Relaxed structures: Mg3TeO6

In Mg3TeO6, a fraction x of the Te atoms was replaced by Se. Every composition used one cell of 20 atoms with 2 of these sites, and the atoms and the lattice relaxed.

Mg3TeO6 (R-3), relaxed in PBEsol (VASP):
{"group": "R-3", "cell": {"a": 8.61, "c": 10.357}, "sites": [["Mg", "18f", 0.0406, 0.7755, 0.711], ["O", "18f", 0.0256, 0.8392, 0.3835], ["O", "18f", 0.0289, 0.8257, 0.9008], ["Te", "3a", 0, 0, 0], ["Te", "3b", 0, 0, 0.5]]}
